Relaxed structures: Al7NAs6

In Al7NAs6, one Al atom in 21 (site 1 of 3) was replaced by Mg, Si or Hg. All runs used one cell of 42 atoms, in which the atoms and the lattice relaxed.

Mg substituting for Al (site 1 of 3) in Al7NAs6 (R3), 1 in 21, spin-polarized, relaxed in r2SCAN (VASP):
{"group": "P3", "cell": {"a": 10.224, "c": 9.563}, "sites": [["Al", "1b", "1/3", "2/3", 0.3755], ["Al", "1c", "2/3", "1/3", 0.7074], ["Al", "3d", 0.0362, 0.8401, 0.3219], ["Al", "3d", 0.1353, 0.6289, 0.65], ["Al", "3d", 0.1464, 0.4299, 0.0061], ["Al", "3d", 0.2399, 0.0528, 0.6705], ["Al", "3d", 0.4694, 0.2962, 0.9796], ["Al", "3d", 0.4838, 0.0976, 0.3352], ["As", "3d", 0.0543, 0.81, 0.5745], ["As", "3d", 0.0925, 0.6161, 0.905], ["As", "3d", 0.1476, 0.4254, 0.262], ["As", "3d", 0.2483, 0.0574, 0.9218], ["As", "3d", 0.4223, 0.2786, 0.2352], ["As", "3d", 0.4835, 0.0935, 0.5904], ["Mg", "1a", 0, 0, 0.0472], ["N", "1a", 0, 0, 0.2693], ["N", "1b", "1/3", "2/3", 0.5817], ["N", "1c", "2/3", "1/3", 0.9127]]}

Mg substituting for Al (site 1 of 3) in Al7NAs6 (R3), 1 in 21, spin-polarized, relaxed in PBEsol (VASP) (doubtful):
{"group": "P3", "cell": {"a": 10.22, "c": 9.573}, "sites": [["Al", "1b", "1/3", "2/3", 0.7083], ["Al", "1c", "2/3", "1/3", 0.3762], ["Al", "3d", 0.0527, 0.8128, 0.6714], ["Al", "3d", 0.0981, 0.6139, 0.3354], ["Al", "3d", 0.1732, 0.4703, 0.9785], ["Al", "3d", 0.1955, 0.0357, 0.322], ["Al", "3d", 0.43, 0.2842, 0.0063], ["Al", "3d", 0.507, 0.1364, 0.6495], ["As", "3d", 0.058, 0.8106, 0.9231], ["As", "3d", 0.0937, 0.6095, 0.5906], ["As", "3d", 0.1431, 0.4217, 0.2337], ["As", "3d", 0.2447, 0.0541, 0.574], ["As", "3d", 0.4254, 0.2772, 0.2625], ["As", "3d", 0.4761, 0.0926, 0.9039], ["Mg", "1a", 0, 0, 0.0496], ["N", "1a", 0, 0, 0.2696], ["N", "1b", "1/3", "2/3", 0.9124], ["N", "1c", "2/3", "1/3", 0.5812]]}

Si substituting for Al (site 1 of 3) in Al7NAs6 (R3), 1 in 21, relaxed in r2SCAN (VASP):
{"group": "P3", "cell": {"a": 10.21, "c": 9.468}, "sites": [["Al", "1b", "1/3", "2/3", 0.7098], ["Al", "1c", "2/3", "1/3", 0.376], ["Al", "3d", 0.0511, 0.8173, 0.6706], ["Al", "3d", 0.0969, 0.6154, 0.3403], ["Al", "3d", 0.1715, 0.4689, 0.9834], ["Al", "3d", 0.2004, 0.0369, 0.3112], ["Al", "3d", 0.4319, 0.2788, 0.0072], ["Al", "3d", 0.5054, 0.1351, 0.6478], ["As", "3d", 0.0509, 0.8161, 0.9309], ["As", "3d", 0.0929, 0.6132, 0.5977], ["As", "3d", 0.1449, 0.4255, 0.2386], ["As", "3d", 0.2422, 0.053, 0.5691], ["As", "3d", 0.427, 0.2794, 0.2628], ["As", "3d", 0.4791, 0.0893, 0.9041], ["N", "1a", 0, 0, 0.2348], ["N", "1b", "1/3", "2/3", 0.9163], ["N", "1c", "2/3", "1/3", 0.5821], ["Si", "1a", 0, 0, 0.0395]]}

Si substituting for Al (site 1 of 3) in Al7NAs6 (R3), 1 in 21, relaxed in PBEsol (VASP):
{"group": "P3", "cell": {"a": 10.212, "c": 9.472}, "sites": [["Al", "1b", "1/3", "2/3", 0.3766], ["Al", "1c", "2/3", "1/3", 0.7106], ["Al", "3d", 0.0361, 0.8372, 0.3099], ["Al", "3d", 0.1361, 0.6306, 0.6468], ["Al", "3d", 0.1539, 0.4325, 0.008], ["Al", "3d", 0.2331, 0.0508, 0.6712], ["Al", "3d", 0.4697, 0.2978, 0.9829], ["Al", "3d", 0.4816, 0.0972, 0.3414], ["As", "3d", 0.0528, 0.8105, 0.5676], ["As", "3d", 0.0886, 0.6098, 0.903], ["As", "3d", 0.1479, 0.4268, 0.264], ["As", "3d", 0.2349, 0.051, 0.932], ["As", "3d", 0.4253, 0.2807, 0.238], ["As", "3d", 0.4799, 0.0927, 0.5992], ["N", "1a", 0, 0, 0.2337], ["N", "1b", "1/3", "2/3", 0.582], ["N", "1c", "2/3", "1/3", 0.9164], ["Si", "1a", 0, 0, 0.0389]]}

Hg substituting for Al (site 1 of 3) in Al7NAs6 (R3), 1 in 21, relaxed in r2SCAN (VASP):
{"group": "P3", "cell": {"a": 10.27, "c": 9.533}, "sites": [["Al", "1b", "1/3", "2/3", 0.6243], ["Al", "1c", "2/3", "1/3", 0.2919], ["Al", "3d", 0.0365, 0.1958, 0.6793], ["Al", "3d", 0.1357, 0.5071, 0.3491], ["Al", "3d", 0.148, 0.716, 0.9928], ["Al", "3d", 0.2416, 0.187, 0.334], ["Al", "3d", 0.4718, 0.1714, 0.0187], ["Al", "3d", 0.4843, 0.3873, 0.6654], ["As", "3d", 0.0564, 0.2464, 0.4238], ["As", "3d", 0.0929, 0.4762, 0.0932], ["As", "3d", 0.1472, 0.7223, 0.7359], ["As", "3d", 0.26, 0.2008, 0.0809], ["As", "3d", 0.4212, 0.1439, 0.7627], ["As", "3d", 0.4848, 0.3915, 0.4087], ["Hg", "1a", 0, 0, 0.982], ["N", "1a", 0, 0, 0.7165], ["N", "1b", "1/3", "2/3", 0.4171], ["N", "1c", "2/3", "1/3", 0.0854]]}

Hg substituting for Al (site 1 of 3) in Al7NAs6 (R3), 1 in 21, relaxed in PBEsol (VASP):
{"group": "P3", "cell": {"a": 10.274, "c": 9.524}, "sites": [["Al", "1b", "1/3", "2/3", 0.376], ["Al", "1c", "2/3", "1/3", 0.7088], ["Al", "3d", 0.036, 0.8404, 0.3193], ["Al", "3d", 0.1367, 0.629, 0.6502], ["Al", "3d", 0.1475, 0.4318, 0.0073], ["Al", "3d", 0.2414, 0.0549, 0.6664], ["Al", "3d", 0.4725, 0.3012, 0.9804], ["Al", "3d", 0.4847, 0.0974, 0.335], ["As", "3d", 0.0568, 0.8097, 0.5752], ["As", "3d", 0.0929, 0.6171, 0.9061], ["As", "3d", 0.1475, 0.4249, 0.265], ["As", "3d", 0.2579, 0.0597, 0.9208], ["As", "3d", 0.4209, 0.2772, 0.2364], ["As", "3d", 0.4854, 0.0934, 0.5923], ["Hg", "1a", 0, 0, 0.0233], ["N", "1a", 0, 0, 0.2814], ["N", "1b", "1/3", "2/3", 0.5825], ["N", "1c", "2/3", "1/3", 0.9146]]}
